Relaxed structures: Mo3Rh

In Mo3Rh, a fraction x of the Rh atoms was replaced by Co. Every composition used one cell of 8 atoms with 2 of these sites, and the atoms and the lattice relaxed.

Mo6CoRh (Pm-3), spin-polarized, relaxed in r2SCAN (VASP):
{"group": "Pm-3", "cell": {"a": 4.923}, "sites": [["Co", "1a", 0, 0, 0], ["Mo", "6f", 0, 0.5, 0.2468], ["Rh", "1b", 0.5, 0.5, 0.5]]}

Mo6CoRh (Pm-3), spin-polarized, relaxed in PBEsol (VASP):
{"group": "Pm-3", "cell": {"a": 4.883}, "sites": [["Co", "1a", 0, 0, 0], ["Mo", "6f", 0, 0.5, 0.2466], ["Rh", "1b", 0.5, 0.5, 0.5]]}
